Relaxed structures: GeSi5N8

In GeSi5N8, every Ge atom was replaced by Sn or Hf. Each began in the structure of GeSi5N8, and the atoms and the lattice relaxed within its symmetry.

HfSi5N8 (Pm), unstable to distortion according to a learned potential, relaxed in r2SCAN (VASP):
{"group": "Pm", "cell": {"a": 7.762, "b": 2.982, "c": 7.807, "beta": 118.24}, "sites": [["Hf", "1a", 0.4084, 0, 0.1732], ["N", "1a", 0.0298, 0, 0.6911], ["N", "1a", 0.2919, 0, 0.3541], ["N", "1a", 0.6627, 0, 0.9721], ["N", "1a", 0.6983, 0, 0.3526], ["N", "1b", 0.3029, 0.5, 0.9962], ["N", "1b", 0.336, 0.5, 0.6704], ["N", "1b", 0.707, 0.5, 0.6761], ["N", "1b", 0.9698, 0.5, 0.2891], ["Si", "1a", 0.7781, 0, 0.5998], ["Si", "1a", 0.833, 0, 0.2297], ["Si", "1b", 0.1652, 0.5, 0.7531], ["Si", "1b", 0.2261, 0.5, 0.4174], ["Si", "1b", 0.5907, 0.5, 0.8252]]}

HfSi5N8 (Pm), unstable to distortion according to a learned potential, relaxed in PBEsol (GPAW):
{"group": "Pm", "cell": {"a": 7.789, "b": 2.994, "c": 7.824, "beta": 117.92}, "sites": [["Hf", "1a", 0.4111, 0, 0.1712], ["N", "1a", 0.0279, 0, 0.6903], ["N", "1a", 0.2951, 0, 0.3534], ["N", "1a", 0.6603, 0, 0.9743], ["N", "1a", 0.6992, 0, 0.3535], ["N", "1b", 0.3021, 0.5, 0.9948], ["N", "1b", 0.3356, 0.5, 0.67], ["N", "1b", 0.7058, 0.5, 0.6777], ["N", "1b", 0.9719, 0.5, 0.2884], ["Si", "1a", 0.7761, 0, 0.6004], ["Si", "1a", 0.8348, 0, 0.2309], ["Si", "1b", 0.1628, 0.5, 0.7513], ["Si", "1b", 0.2284, 0.5, 0.4169], ["Si", "1b", 0.5887, 0.5, 0.8268]]}

SnSi5N8 (Pm), held on the lattice of GeSi5N8, relaxed in r2SCAN (VASP):
{"group": "Pm", "cell": {"a": 7.659, "b": 2.934, "c": 7.685, "beta": 119.81}, "sites": [["N", "1a", 0.3467, 0, 0.6557], ["N", "1a", 0.3566, 0, 0.3322], ["N", "1a", 0.6963, 0, 0.024], ["N", "1a", 0.9436, 0, 0.6301], ["N", "1b", 0.0323, 0.5, 0.321], ["N", "1b", 0.2636, 0.5, 0.0098], ["N", "1b", 0.6624, 0.5, 0.32], ["N", "1b", 0.6825, 0.5, 0.7036], ["Si", "1a", 0.177, 0, 0.4031], ["Si", "1a", 0.6042, 0, 0.7638], ["Si", "1b", 0.4158, 0.5, 0.2563], ["Si", "1b", 0.7696, 0.5, 0.1692], ["Si", "1b", 0.8151, 0.5, 0.5754], ["Sn", "1a", 0.2343, 0, 0.8358]]}

SnSi5N8 (Pm), held on the lattice of GeSi5N8, relaxed in PBEsol (GPAW):
{"group": "Pm", "cell": {"a": 7.7, "b": 2.948, "c": 7.729, "beta": 119.77}, "sites": [["N", "1a", 0.3458, 0, 0.657], ["N", "1a", 0.3575, 0, 0.3359], ["N", "1a", 0.6939, 0, 0.0215], ["N", "1a", 0.9485, 0, 0.6292], ["N", "1b", 0.0305, 0.5, 0.3193], ["N", "1b", 0.26, 0.5, 0.0106], ["N", "1b", 0.6625, 0.5, 0.3195], ["N", "1b", 0.684, 0.5, 0.7023], ["Si", "1a", 0.1746, 0, 0.4042], ["Si", "1a", 0.6033, 0, 0.7609], ["Si", "1b", 0.416, 0.5, 0.2583], ["Si", "1b", 0.7678, 0.5, 0.1669], ["Si", "1b", 0.8183, 0.5, 0.5749], ["Sn", "1a", 0.2373, 0, 0.8395]]}
